Relaxed structures from a DFT study of interstitial Zn in CeO2 (Fm-3m)

They can include metastable forms and reference structures, such as a clean host or a free molecule. Learned potentials proposed many of the starting structures, and made any amorphous part.

A periodic cell (Ce20O40Zn, charge +2), relaxed in r2SCAN:
61
Lattice="-2.7188 5.4377 8.1565 8.1565 5.4377 2.7188 -8.1565 5.4377 -2.7188" pbc="T T T"
O -4.088 4.099 -1.35
O -6.79 6.802 -1.369
O -4.083 6.806 -1.353
Ce -2.721 2.73 -0.003
Ce -5.441 5.468 0.016
Ce -2.723 8.171 -0.002
O -1.354 4.099 1.345
O 1.362 4.098 1.344
O -1.36 6.806 1.346
O -1.356 9.534 1.347
O -4.072 4.096 1.356
O 4.068 4.097 1.367
O -4.067 6.803 1.366
O 1.346 6.802 1.362
O 4.063 6.806 1.381
O -6.843 6.864 1.412
O -4.059 9.534 1.367
O 1.352 9.535 1.369
Ce 0.008 2.729 2.575
Ce -2.703 5.437 2.714
Ce 2.714 5.432 2.739
Zn -8.16 8.212 2.715
Ce -5.3 8.169 2.725
Ce -0.022 8.176 2.697
Ce -2.7 10.908 2.719
O -9.499 9.503 4.04
O -6.867 9.471 4.023
O -1.3 4.035 4.127
O 1.331 4.061 4.113
O -4.066 6.807 4.079
O -1.367 6.817 4.066
O 1.362 6.827 4.071
O 4.086 6.807 4.084
O 6.804 6.806 4.052
O -4.08 9.539 4.088
O -1.369 9.52 4.07
O 1.364 9.533 4.071
O -4.095 12.243 4.072
O -1.328 12.278 4.095
Ce -0.004 5.607 5.435
Ce 2.735 8.174 5.416
Ce -0.003 10.763 5.435
Ce -5.459 10.873 5.436
Ce -2.863 13.607 5.425
Ce -2.741 8.176 5.454
O -1.316 12.307 6.737
O -4.091 6.808 6.785
O -1.369 6.833 6.797
O 1.361 6.812 6.803
O -4.09 9.535 6.795
O -1.37 9.535 6.8
O 1.361 9.518 6.799
O 4.072 9.539 6.782
O -4.096 12.24 6.786
O 1.326 12.275 6.774
Ce -2.721 5.433 8.132
Ce -2.721 10.905 8.135
Ce 0.016 8.175 8.173
Ce 2.693 10.909 8.15
Ce -0.012 13.605 8.294
O 4.051 9.534 9.502

A periodic cell (Ce20O40Zn, charge +2), relaxed in r2SCAN:
61
Lattice="-2.7188 5.4377 8.1565 8.1565 5.4377 2.7188 -8.1565 5.4377 -2.7188" pbc="T T T"
O -6.792 6.855 -1.356
O -4.202 3.94 -1.223
Ce -2.565 2.711 0.008
Ce -5.431 5.588 -0.001
Ce -2.694 8.157 -0.019
O -1.317 4.065 1.346
O 1.359 4.121 1.346
O -1.327 6.774 1.327
O 1.318 9.558 1.306
O -4.042 4.134 1.404
O -6.806 6.749 1.369
O -4.068 6.86 1.356
O -1.398 9.503 1.374
O -4.068 9.563 1.375
O 1.507 6.933 1.48
Ce -0.013 2.721 2.739
Ce 2.724 5.296 2.721
Ce -2.736 5.421 2.716
Ce -0.126 8.148 2.702
Ce -5.411 8.155 2.74
Zn 2.741 8.168 2.729
Ce -2.709 10.868 2.735
O 1.494 9.364 3.934
O 3.95 6.942 3.953
O -9.492 9.509 4.025
O 1.369 4.016 4.084
O -1.365 4.079 4.053
O 1.319 6.741 4.106
O -4.098 6.792 4.09
O -1.402 6.804 4.062
O 6.782 6.775 4.106
O -6.759 9.537 4.104
O -4.046 9.517 4.087
O -1.329 9.533 4.079
O -4.071 12.215 4.061
O -1.362 12.232 4.1
Ce 0.01 5.456 5.41
Ce -2.707 8.144 5.435
Ce -10.844 10.854 5.441
Ce -5.417 10.876 5.439
Ce -0.011 10.879 5.442
Ce -2.712 13.605 5.439
Ce 2.72 8.162 5.58
O -4.019 6.805 6.812
O -1.326 6.797 6.785
O 1.383 6.809 6.834
O -4.09 9.532 6.796
O -1.375 9.52 6.794
O 1.338 9.537 6.77
O 4.071 9.507 6.848
O -6.774 12.189 6.789
O -4.065 12.231 6.775
O -1.357 12.217 6.817
O 1.351 12.245 6.763
Ce 0.013 13.599 8.02
Ce -0.013 8.155 8.136
Ce -2.714 10.872 8.145
Ce 2.721 10.893 8.185
O 1.362 9.456 9.512
O 4.095 9.516 9.544
O 1.419 12.186 9.488

A periodic cell (Ce39O78Zn, charge +2), relaxed in r2SCAN:
118
Lattice="-8.1565 5.4377 8.1565 -8.1565 -8.1565 5.4377 8.1565 5.4377 8.1565" pbc="T T T"
O -1.362 -1.356 1.362
Ce -2.706 -0.005 2.705
O -4.081 -1.36 4.035
O -4.085 -4.083 4.082
O -1.353 -1.36 4.069
O 1.362 1.346 4.077
O -4.062 1.37 4.094
O -1.357 1.364 4.071
Ce -5.437 -0.002 5.292
Ce -5.435 -5.457 5.426
Ce -2.723 -2.714 5.443
Ce 0.017 -0.001 5.42
Ce -2.702 2.736 5.419
Ce 2.719 2.704 5.456
O -6.8 -6.798 6.795
O -6.811 -4.061 6.783
O -4.083 -4.116 6.802
O -4.042 -1.392 6.764
O -1.312 -1.355 6.798
O -6.832 1.392 6.76
O -1.383 1.375 6.78
O 1.344 1.363 6.797
O -6.794 4.121 6.796
O -4.062 4.055 6.778
O -1.353 4.085 6.782
O 1.37 4.085 6.799
O 4.086 4.078 6.796
O -6.672 -1.237 6.919
O -4.204 1.234 6.919
Ce -8.168 -5.45 8.157
Ce -5.438 -2.864 8.156
Ce -8.3 -0.002 8.153
Zn -5.431 0.005 8.161
Ce -2.57 -0.001 8.154
Ce 0.016 2.735 8.151
Ce -5.437 2.866 8.151
Ce 2.717 5.428 8.173
O -4.204 -1.234 9.392
O -6.669 1.232 9.386
O -9.52 -4.085 9.512
O -6.794 -4.123 9.513
O -4.062 -4.056 9.529
O -9.562 -1.356 9.508
O -6.831 -1.396 9.545
O -1.382 -1.377 9.527
O -9.489 1.373 9.529
O -4.042 1.392 9.545
O -1.313 1.353 9.51
O 1.382 1.358 9.514
O -6.811 4.058 9.524
O -4.083 4.116 9.505
O -1.362 4.077 9.499
O 1.359 4.075 9.522
O 4.077 4.075 9.502
Ce -8.152 -2.712 10.867
Ce -2.702 -2.737 10.888
Ce -10.889 0.002 10.889
Ce 0.018 0 10.887
Ce -8.173 2.734 10.89
Ce -2.723 2.713 10.865
Ce 2.72 2.698 10.859
Ce -0.013 5.432 10.859
Ce -5.435 5.456 10.882
Ce -5.437 0.001 11.021
O -12.233 -1.368 12.23
O -4.063 -1.371 12.215
O -1.357 -1.365 12.237
O -9.511 -1.347 12.23
O -9.522 1.371 12.24
O -6.811 1.375 12.208
O -1.353 1.358 12.237
O 1.353 1.358 12.233
O -6.805 4.078 12.232
O -4.087 4.082 12.224
O -1.366 4.064 12.224
O -4.077 6.805 12.235
O -1.354 6.783 12.232
O 1.365 6.788 12.195
O -6.792 -1.352 12.27
O -4.081 1.358 12.275
O 1.345 4.062 12.254
Ce -10.861 -2.705 13.586
Ce -0.012 -2.708 13.588
Ce -8.17 0.004 13.606
Ce -2.705 0.003 13.604
Ce -5.436 2.739 13.606
Ce -0.015 2.703 13.574
Ce -2.733 5.434 13.574
Ce 0.005 8.148 13.596
O -6.798 1.361 14.943
O -1.362 1.354 14.946
O -6.775 4.08 14.949
O -4.063 4.079 14.948
O -1.334 4.063 14.933
O -12.229 -1.36 14.95
O -9.516 -1.36 14.951
O -6.802 -1.36 14.95
O -4.076 -1.361 14.952
O -1.359 -1.36 14.95
O -9.519 1.36 14.964
O -4.079 1.361 14.962
O -4.098 6.798 14.952
O -1.406 6.792 14.957
O -1.364 9.522 14.951
Ce -10.861 -0.015 16.315
Ce -5.439 0.008 16.291
Ce -8.14 2.701 16.313
Ce -2.734 2.704 16.311
Ce -5.437 5.437 16.31
Ce -2.734 8.17 16.31
O -9.509 1.35 17.683
O -6.787 1.352 17.664
O -4.071 1.358 17.669
O -6.812 4.074 17.669
O -4.098 4.077 17.668
O -4.062 6.795 17.674
Ce -5.438 2.733 19.008
O -6.794 4.09 20.386

A periodic cell (Ce20O40Zn, charge +2), relaxed in HSE06:
61
Lattice="-2.7188 5.4377 8.1565 8.1565 5.4377 2.7188 -8.1565 5.4377 -2.7188" pbc="T T T"
O -6.784 6.908 -1.345
O -4.234 3.871 -1.183
Ce -2.561 2.704 0.008
Ce -5.432 5.591 -0.001
Ce -2.69 8.156 -0.025
O -1.3 4.021 1.327
O 1.363 4.175 1.34
O -1.309 6.746 1.32
O -4.078 6.906 1.344
O 1.308 9.637 1.275
O 4.07 3.968 1.365
O -4.008 4.197 1.444
O -6.809 6.696 1.364
O -1.402 9.459 1.394
O -4.066 9.613 1.378
O 1.543 7.004 1.524
Ce -0.014 2.718 2.745
Ce 2.726 5.282 2.72
Ce -2.744 5.417 2.712
Ce -0.146 8.139 2.712
Ce -5.405 8.153 2.742
Zn 2.725 8.155 2.718
Ce -2.693 10.85 2.748
O 3.909 7.004 3.914
O 1.531 9.309 3.902
O -1.36 4.1 4.036
O -9.488 9.473 4.01
O -4.068 12.194 4.032
O 1.382 3.967 4.073
O 1.283 6.677 4.14
O 6.76 6.746 4.118
O -4.113 6.774 4.087
O -1.42 6.839 4.059
O -4.03 9.493 4.083
O -6.751 9.566 4.121
O -1.307 9.558 4.082
O -1.357 12.257 4.121
Ce 0.014 5.458 5.406
Ce -2.712 8.137 5.438
Ce -10.836 10.853 5.446
Ce -5.403 10.899 5.418
Ce -2.712 13.613 5.439
Ce -0.022 10.9 5.458
Ce 2.717 8.173 5.589
O 1.333 12.29 6.747
O -4.002 6.839 6.819
O -1.311 6.773 6.79
O 1.401 6.853 6.847
O -1.395 9.493 6.793
O -4.116 9.558 6.794
O 1.328 9.567 6.753
O -6.772 12.135 6.791
O -1.356 12.193 6.843
O -4.068 12.256 6.755
O 4.065 9.473 6.865
Ce 0.016 13.61 8.004
Ce -0.017 8.155 8.132
Ce -2.731 10.85 8.129
Ce 2.72 10.896 8.19
O 1.45 12.114 9.455
O 4.094 9.538 9.559

A periodic cell (Ce20O40Zn, charge +1, net moment 1 μB), relaxed in HSE06:
61
Lattice="-2.7188 5.4377 8.1565 8.1565 5.4377 2.7188 -8.1565 5.4377 -2.7188" pbc="T T T"
Ce -8.124 5.417 -2.708
O -6.765 6.914 -1.349
O -4.301 3.899 -1.218
Ce -2.564 2.709 0.012
Ce -5.438 5.591 -0.007
Ce -2.693 8.157 -0.026
O 1.389 4.169 1.326
O -1.321 6.765 1.318
O -4.08 6.907 1.333
O 1.256 9.639 1.287
O -1.249 4.091 1.387
O -6.814 6.697 1.36
O -1.428 9.455 1.396
O -4.073 9.603 1.37
O -4.05 4.215 1.476
O 1.523 7.007 1.532
Ce -0.015 2.723 2.747
Ce 2.728 5.28 2.711
Ce -2.744 5.413 2.711
Ce -0.149 8.145 2.707
Ce -5.405 8.152 2.734
Zn 2.729 8.152 2.72
Ce -2.693 10.851 2.743
O 3.839 6.962 3.943
O 1.522 9.301 3.901
O -9.486 9.473 4.025
O -4.059 12.192 4.045
O 1.377 3.966 4.072
O -1.368 4.099 4.066
O 1.226 6.673 4.136
O -4.127 6.773 4.059
O -1.446 6.839 4.057
O -4.032 9.488 4.064
O -6.746 9.564 4.113
O -1.312 9.563 4.079
O -1.359 12.264 4.145
O 6.817 6.71 4.174
Ce 0.009 5.458 5.409
Ce -2.714 8.137 5.437
Ce -5.391 10.9 5.42
Ce -2.712 13.614 5.448
Ce -0.026 10.902 5.459
Ce 2.718 8.168 5.586
O 1.337 9.571 6.749
O 1.329 12.294 6.732
O -3.965 6.79 6.754
O -1.294 6.776 6.792
O 1.412 6.85 6.849
O -1.37 9.488 6.789
O -4.054 9.611 6.752
O -6.762 12.133 6.788
O -4.066 12.273 6.763
O 4.066 9.469 6.878
O -1.358 12.187 6.852
Ce 0.017 13.603 8.01
Ce -0.009 8.154 8.132
Ce -2.73 10.848 8.138
Ce 2.724 10.897 8.187
O 1.399 12.077 9.419
O 1.365 9.393 9.513
O 4.095 9.531 9.565

A periodic cell (Ce20O40Zn, charge +2), relaxed in DD-RSH-CAM:
61
Lattice="-2.7188 5.4377 8.1565 8.1565 5.4377 2.7188 -8.1565 5.4377 -2.7188" pbc="T T T"
O -6.779 6.953 -1.338
O -4.232 3.83 -1.186
Ce -2.56 2.7 0.009
Ce -5.431 5.596 -0.001
Ce -2.687 8.157 -0.03
O -1.306 3.979 1.335
O 1.353 4.217 1.332
O -1.315 6.701 1.331
O -4.082 6.953 1.338
O 1.318 9.692 1.286
O 4.064 3.921 1.372
O -4.019 4.253 1.435
O -6.816 6.658 1.374
O -1.396 9.416 1.385
O -4.057 9.654 1.386
O 1.538 7.043 1.521
Ce 2.726 5.277 2.72
Ce -2.747 5.419 2.712
Ce -0.148 8.135 2.71
Ce -5.399 8.156 2.743
Zn 2.725 8.153 2.718
Ce -2.682 10.839 2.749
Ce -0.017 2.717 2.75
O 3.913 7.044 3.917
O 1.529 9.268 3.906
O -1.351 4.158 4.04
O -9.504 9.422 4.019
O -4.079 12.143 4.033
O 1.388 3.922 4.067
O 1.294 6.621 4.129
O -4.109 6.717 4.078
O 6.766 6.702 4.106
O -1.41 6.89 4.073
O -4.028 9.44 4.089
O -6.763 9.611 4.116
O -1.307 9.605 4.069
O -1.363 12.31 4.121
Ce 0.015 5.458 5.402
Ce -2.712 8.131 5.438
Ce -10.832 10.854 5.446
Ce -5.401 10.909 5.41
Ce -2.712 13.619 5.438
Ce -0.023 10.91 5.468
Ce 2.717 8.174 5.592
O -1.315 6.716 6.798
O -4.014 6.889 6.803
O 1.391 6.895 6.844
O -1.396 9.44 6.787
O -4.115 9.605 6.806
O 1.338 9.61 6.759
O -6.762 12.097 6.784
O -1.343 12.144 6.841
O -4.061 12.311 6.755
O 1.341 12.335 6.752
O 4.08 9.422 6.855
Ce 0.015 13.615 8.003
Ce -0.024 8.155 8.133
Ce -2.741 10.841 8.126
Ce 2.717 10.894 8.192
O 1.44 12.058 9.465
O 4.084 9.596 9.553

A periodic cell (Ce20O40Zn, charge +1, net moment 1 μB), relaxed in DD-RSH-CAM:
61
Lattice="-2.7188 5.4377 8.1565 8.1565 5.4377 2.7188 -8.1565 5.4377 -2.7188" pbc="T T T"
Ce -8.123 5.418 -2.708
O -6.756 6.959 -1.336
O -4.319 3.876 -1.231
Ce -2.559 2.705 0.009
Ce -5.438 5.59 -0.009
Ce -2.693 8.156 -0.029
O 1.385 4.212 1.315
O -1.322 6.724 1.326
O -4.087 6.948 1.32
O 1.252 9.689 1.31
O 4.075 3.923 1.368
O -1.25 4.052 1.413
O -6.819 6.654 1.369
O -1.43 9.411 1.39
O -4.068 9.647 1.376
O -4.064 4.266 1.468
O 1.522 7.049 1.524
Ce 2.723 5.284 2.715
Ce -2.74 5.414 2.71
Ce -0.149 8.143 2.707
Ce -5.399 8.151 2.731
Zn 2.737 8.154 2.721
Ce -2.681 10.837 2.745
Ce -0.019 2.722 2.752
O 1.519 9.26 3.908
O -4.127 6.72 4.041
O 3.827 6.994 3.959
O -9.502 9.42 4.043
O -4.068 12.145 4.047
O 1.386 3.923 4.061
O -1.362 4.151 4.081
O 1.227 6.618 4.112
O -1.44 6.888 4.067
O -4.03 9.435 4.067
O -6.754 9.607 4.105
O -1.307 9.612 4.067
O -1.361 12.314 4.145
O 6.828 6.662 4.171
Ce 0.007 5.457 5.409
Ce -2.712 8.131 5.438
Ce -5.391 10.913 5.408
Ce -0.025 10.909 5.469
Ce -2.713 13.616 5.452
Ce 2.721 8.176 5.586
O -3.963 6.823 6.721
O 1.334 12.339 6.737
O -1.292 6.721 6.807
O 1.408 6.895 6.84
O -1.37 9.435 6.784
O 1.346 9.612 6.755
O -4.055 9.653 6.754
O -6.753 12.097 6.78
O -4.063 12.319 6.765
O 4.079 9.419 6.868
O -1.346 12.139 6.851
Ce 0.021 13.606 8.009
Ce -0.012 8.157 8.132
Ce -2.737 10.84 8.137
Ce 2.73 10.898 8.187
O 1.39 12.04 9.425
O 4.083 9.579 9.562
